Crystal record: Ta2S5 (Cmmm)

This crystal was derived from Ta2O5 (P2/m) by replacing O by S.

Method
The geometry is from PBEsol (420 eV cutoff) under symmetry constraints. Values from the machine-learned potential MACE-MPA-0 and r2SCAN follow a separate relaxation.

Computing times, on virtual CPUs of a shared Intel Xeon (Granite Rapids) server
Method | k-points | One run
PBEsol | 8×8×8 | 1.7 min on 1 CPU
r2SCAN | 8×8×8 | 2.4 min on 1 CPU
HSE06 | 5×5×5 | 5 min on 2 CPUs
MACE-MPA-0 | n/a | under 1 s on 1 CPU
One run is the wall time to compute the 7-atom cell from scratch, at fixed geometry with those k-points, plus any analysis of its bands, orbitals and charges, which differs between methods.

A machine-learned potential finds that this structure, once disturbed, distorts and gains at least 97 meV per atom. The density of states is a broadened average over interpolated bands, and can be 20% or more from the value at the Fermi level itself. The formation energy's elemental references include the S8 molecule.

Structure
The crystal is orthorhombic, Cmmm (No. 65), with a = 4.854 Å, b = 14.549 Å, c = 4.722 Å. Its sites are S 4j (0, 0.1642, 1/2), 4i (0, 0.3328, 0), 2a (0, 0, 0); Ta 4i (0, 0.1606, 0).

Stability
At 0 K, PBEsol finds it unstable, with imaginary vibration at the zone centre (down to 106i cm⁻¹).

Properties
Property | PBEsol | MACE-MPA-0 | r2SCAN
Formation energy (eV/atom) | −0.670 | −0.629 | −0.785
Volume per atom (Å³) | 23.82 | 24.85 | 24.57
Bulk modulus (GPa) | 81 | n/a | n/a
Density of states at E_F (states/eV per atom) | 0.53 | n/a | 0.50
Shear modulus (GPa) | 37 | n/a | n/a
Highest phonon at Γ (cm⁻¹) | 418 | 362 | n/a

It has no band gap in PBEsol, and the states at the Fermi level are mainly S p and Ta d.